Relaxed structures: CdFeBr4

Sheets with different numbers of (100) layers were taken from layered CdFeBr4, stacked as in the bulk. Indices refer to the conventional cell of the ordered crystal (C2/m). On the hexagonal axes of the simpler crystal in which Fe and Cd aren't told apart, (100) is of the type {0001}. Each sheet stands free in vacuum, and its atoms and in-plane lattice relaxed.

A sheet of CdFeBr4 (C2/m), 1 layer, spin-polarized, relaxed in rVV10:
6
Lattice="6.8651 0 0 0 3.8754 0 0 0 16.1322" pbc="T T F"
Br 2.155 0 6.496
Br 5.813 1.938 6.55
Fe 0 0 8.066
Cd 3.433 1.938 8.066
Br 4.71 0 9.636
Br 1.052 1.938 9.583

A sheet of CdFeBr4 (C2/m), 2 layers, spin-polarized, relaxed in rVV10:
12
Lattice="6.872 0 0 0 3.8758 0 0 0 22.3098" pbc="T T F"
Br 2.163 0 6.485
Br 5.82 1.938 6.536
Fe 0.003 0 8.047
Cd 3.439 1.938 8.058
Br 4.721 0 9.622
Br 1.053 1.938 9.56
Br 0.091 0 12.75
Br 3.295 1.938 12.687
Cd 4.577 0 14.252
Fe 1.141 1.938 14.263
Br 2.196 0 15.774
Br 5.853 1.938 15.825
